Relaxed structures: HfZrO4

In a sheet of HfZrO4, a fraction x of the Hf atoms was replaced by Sn. Every composition used one cell of 12 atoms with 2 of these sites, and the atoms and the in-plane lattice relaxed.

A sheet of HfSnZr2O8, relaxed in PBEsol (VASP):
12
Lattice="0 -6.4726 0 5.604 3.2363 0 0 0 14.915" pbc="T T F"
O 1.854 -3.236 6.515
O 4.684 -1.614 6.485
O 1.857 0 6.486
O 4.684 1.614 6.485
Hf 0 -3.236 7.458
Zr 2.802 -1.618 7.458
Sn 0 0 7.458
Zr 2.802 1.618 7.458
O 0.92 -4.85 8.43
O 3.747 -3.236 8.429
O 0.92 -1.622 8.43
O 3.75 0 8.4

A sheet of SnZrO4, relaxed in PBEsol (VASP):
12
Lattice="0 -6.4485 0 5.6335 3.2243 0 0 0 14.9105" pbc="T T F"
O 1.877 -3.224 6.495
O 4.722 -1.612 6.469
O 1.877 0 6.495
O 4.722 1.612 6.469
Sn 0 -3.224 7.455
Zr 2.817 -1.612 7.455
Sn 0 0 7.455
Zr 2.817 1.612 7.455
O 0.912 -4.836 8.442
O 3.756 -3.224 8.416
O 0.912 -1.612 8.442
O 3.756 0 8.416
